Relaxed structures: Ta3W2Mo3

Biaxial strain was applied to Ta3W2Mo3 in the (001) plane. Positive strain is tensile. Indices refer to the conventional cell of the ordered crystal (Pmmm). On the tetragonal axes of the simpler crystal in which Mo and Ta aren't told apart, (001) is of the type {001}. The atoms and the rest of the lattice relaxed, so that the only stress is the imposed one.

Ta3W2Mo3 (Pmmm), relaxed in PBEsol (GPAW):
{"group": "Pmmm", "cell": {"a": 4.496, "b": 4.516, "c": 6.374}, "sites": [["Mo", "1h", 0.5, 0.5, 0.5], ["Mo", "2s", 0.5, 0, 0.2525], ["Ta", "1a", 0, 0, 0], ["Ta", "1c", 0, 0, 0.5], ["Ta", "1f", 0.5, 0.5, 0], ["W", "2r", 0, 0.5, 0.2532]]}

Ta3W2Mo3 (Pmmm), relaxed in rev-vdW-DF2 (VASP):
{"group": "Pmmm", "cell": {"a": 4.517, "b": 4.537, "c": 6.402}, "sites": [["Mo", "1h", 0.5, 0.5, 0.5], ["Mo", "2s", 0.5, 0, 0.2525], ["Ta", "1a", 0, 0, 0], ["Ta", "1c", 0, 0, 0.5], ["Ta", "1f", 0.5, 0.5, 0], ["W", "2r", 0, 0.5, 0.2533]]}

Ta3W2Mo3 (Pmmm), -1% biaxial strain in the (001) plane, relaxed in r2SCAN (VASP):
{"group": "Pmmm", "cell": {"a": 4.48, "b": 4.5, "c": 6.474}, "sites": [["Mo", "1h", 0.5, 0.5, 0.5], ["Mo", "2s", 0.5, 0, 0.2529], ["Ta", "1a", 0, 0, 0], ["Ta", "1c", 0, 0, 0.5], ["Ta", "1f", 0.5, 0.5, 0], ["W", "2r", 0, 0.5, 0.2536]]}

Ta3W2Mo3 (Pmmm), -1% biaxial strain in the (001) plane, relaxed in PBEsol (GPAW):
{"group": "Pmmm", "cell": {"a": 4.451, "b": 4.471, "c": 6.427}, "sites": [["Mo", "1h", 0.5, 0.5, 0.5], ["Mo", "2s", 0.5, 0, 0.2527], ["Ta", "1a", 0, 0, 0], ["Ta", "1c", 0, 0, 0.5], ["Ta", "1f", 0.5, 0.5, 0], ["W", "2r", 0, 0.5, 0.2534]]}

Ta3W2Mo3 (Pmmm), -1% biaxial strain in the (001) plane, relaxed in rev-vdW-DF2 (VASP):
{"group": "Pmmm", "cell": {"a": 4.472, "b": 4.491, "c": 6.456}, "sites": [["Mo", "1h", 0.5, 0.5, 0.5], ["Mo", "2s", 0.5, 0, 0.2527], ["Ta", "1a", 0, 0, 0], ["Ta", "1c", 0, 0, 0.5], ["Ta", "1f", 0.5, 0.5, 0], ["W", "2r", 0, 0.5, 0.2534]]}

Ta3W2Mo3 (Pmmm), +1% biaxial strain in the (001) plane, relaxed in r2SCAN (VASP):
{"group": "Pmmm", "cell": {"a": 4.571, "b": 4.591, "c": 6.374}, "sites": [["Mo", "1h", 0.5, 0.5, 0.5], ["Mo", "2s", 0.5, 0, 0.2526], ["Ta", "1a", 0, 0, 0], ["Ta", "1c", 0, 0, 0.5], ["Ta", "1f", 0.5, 0.5, 0], ["W", "2r", 0, 0.5, 0.2533]]}

Ta3W2Mo3 (Pmmm), +1% biaxial strain in the (001) plane, relaxed in PBEsol (GPAW):
{"group": "Pmmm", "cell": {"a": 4.541, "b": 4.561, "c": 6.326}, "sites": [["Mo", "1h", 0.5, 0.5, 0.5], ["Mo", "2s", 0.5, 0, 0.2524], ["Ta", "1a", 0, 0, 0], ["Ta", "1c", 0, 0, 0.5], ["Ta", "1f", 0.5, 0.5, 0], ["W", "2r", 0, 0.5, 0.2531]]}

Ta3W2Mo3 (Pmmm), +1% biaxial strain in the (001) plane, relaxed in rev-vdW-DF2 (VASP):
{"group": "Pmmm", "cell": {"a": 4.563, "b": 4.582, "c": 6.354}, "sites": [["Mo", "1h", 0.5, 0.5, 0.5], ["Mo", "2s", 0.5, 0, 0.2524], ["Ta", "1a", 0, 0, 0], ["Ta", "1c", 0, 0, 0.5], ["Ta", "1f", 0.5, 0.5, 0], ["W", "2r", 0, 0.5, 0.2531]]}

Ta3W2Mo3 (Pmmm), +2% biaxial strain in the (001) plane, relaxed in r2SCAN (VASP):
{"group": "Pmmm", "cell": {"a": 4.616, "b": 4.636, "c": 6.327}, "sites": [["Mo", "1h", 0.5, 0.5, 0.5], ["Mo", "2s", 0.5, 0, 0.2525], ["Ta", "1a", 0, 0, 0], ["Ta", "1c", 0, 0, 0.5], ["Ta", "1f", 0.5, 0.5, 0], ["W", "2r", 0, 0.5, 0.2531]]}

Ta3W2Mo3 (Pmmm), +2% biaxial strain in the (001) plane, relaxed in PBEsol (GPAW):
{"group": "Pmmm", "cell": {"a": 4.586, "b": 4.606, "c": 6.281}, "sites": [["Mo", "1h", 0.5, 0.5, 0.5], ["Mo", "2s", 0.5, 0, 0.2523], ["Ta", "1a", 0, 0, 0], ["Ta", "1c", 0, 0, 0.5], ["Ta", "1f", 0.5, 0.5, 0], ["W", "2r", 0, 0.5, 0.253]]}

Ta3W2Mo3 (Pmmm), +2% biaxial strain in the (001) plane, relaxed in rev-vdW-DF2 (VASP):
{"group": "Pmmm", "cell": {"a": 4.608, "b": 4.627, "c": 6.31}, "sites": [["Mo", "1h", 0.5, 0.5, 0.5], ["Mo", "2s", 0.5, 0, 0.2523], ["Ta", "1a", 0, 0, 0], ["Ta", "1c", 0, 0, 0.5], ["Ta", "1f", 0.5, 0.5, 0], ["W", "2r", 0, 0.5, 0.253]]}

Ta3W2Mo3 (Pmmm), +2% biaxial strain in the (001) plane, other dimensions held, relaxed in r2SCAN (VASP):
{"group": "Pmmm", "cell": {"a": 4.616, "b": 4.636, "c": 6.422}, "sites": [["Mo", "1h", 0.5, 0.5, 0.5], ["Mo", "2s", 0.5, 0, 0.2526], ["Ta", "1a", 0, 0, 0], ["Ta", "1c", 0, 0, 0.5], ["Ta", "1f", 0.5, 0.5, 0], ["W", "2r", 0, 0.5, 0.2534]]}

Ta3W2Mo3 (Pmmm), +2% biaxial strain in the (001) plane, other dimensions held, relaxed in PBEsol (GPAW):
{"group": "Pmmm", "cell": {"a": 4.586, "b": 4.606, "c": 6.373}, "sites": [["Mo", "1h", 0.5, 0.5, 0.5], ["Mo", "2s", 0.5, 0, 0.2525], ["Ta", "1a", 0, 0, 0], ["Ta", "1c", 0, 0, 0.5], ["Ta", "1f", 0.5, 0.5, 0], ["W", "2r", 0, 0.5, 0.2532]]}

Ta3W2Mo3 (Pmmm), +2% biaxial strain in the (001) plane, other dimensions held, relaxed in rev-vdW-DF2 (VASP):
{"group": "Pmmm", "cell": {"a": 4.608, "b": 4.627, "c": 6.402}, "sites": [["Mo", "1h", 0.5, 0.5, 0.5], ["Mo", "2s", 0.5, 0, 0.2525], ["Ta", "1a", 0, 0, 0], ["Ta", "1c", 0, 0, 0.5], ["Ta", "1f", 0.5, 0.5, 0], ["W", "2r", 0, 0.5, 0.2532]]}
